Computed properties of Cs2SrCaBr6 (Fm-3m)

Cs2SrCaBr6 was built from Cs2SrMgBr6 (Fm-3m) by replacing Mg by Ca.

Method
HSE06: hybrid DFT (our DFT code), gave the structure
G0W0@HSE06: many-body GW (VASP), at the HSE06 geometry
r2SCAN: meta-GGA DFT (our DFT code), relaxed for itself
PBEsol+SOC: plane-wave DFT (VASP), at the HSE06 geometry

Computing times, on virtual CPUs of a shared AMD EPYC server
Method | k-points | One run
HSE06 (our DFT code) | 4×4×4 | 33 s on 4 CPUs
r2SCAN (our DFT code) | 4×4×4 | 28 s on 1 CPU
PBEsol+SOC (VASP) | 4×4×4 | not given
r2SCAN+rVV10 (our DFT code) | 4×4×4 | 14 s on 1 CPU
MS0 (VASP) | 4×4×4 | not given
G0W0@HSE06 (VASP) | 2×2×2 | not given
evGW0@r2SCAN (VASP) | 2×2×2 | not given
One run is the wall time to compute the 10-atom cell from scratch, at fixed geometry with those k-points, plus any analysis of its bands, orbitals and charges, which differs between methods.

A machine-learned potential finds that this structure, once disturbed, distorts and gains at least 8 meV per atom. The G0W0@HSE06 gap is rough, as its basis and k-mesh aren't fully converged. The formation energy's elemental references include the Br2 molecule.

Structure
{"space_group": "Fm-3m (No. 225)", "abc_angstrom": [11.729, 11.729, 11.729], "angles": [90, 90, 90], "sites": [["Ca", "4b", 0, 0, 0.5], ["Br", "24e", 0, 0, 0.2554], ["Sr", "4a", 0, 0, 0], ["Cs", "8c", 0.25, 0.25, 0.25]]}

Sr has 6 Br at 3.00 Å; Ca has 6 Br at 2.87 Å.

Stability
At 0 K, HSE06 finds it unstable, with imaginary vibration at the zone centre (down to 27i cm⁻¹).

Properties
Property | Method and value
Band gap (eV) | HSE06 gives 5.45, G0W0@HSE06 gives 6.99, r2SCAN gives 5.04, PBEsol+SOC gives 4.05
Formation energy (eV/atom) | HSE06 gives −2.211, r2SCAN gives −2.376
Volume per atom (Å³) | HSE06 gives 40.34, r2SCAN gives 39.71
Harmonic-mean electron mass (m_e) | r2SCAN gives 0.359
Highest TO phonon at Γ (cm⁻¹) | HSE06 gives 199, r2SCAN gives 209

In HSE06 the gap is direct. The self-consistent evGW0@r2SCAN in the program VASP gives a band gap of 7.09 eV.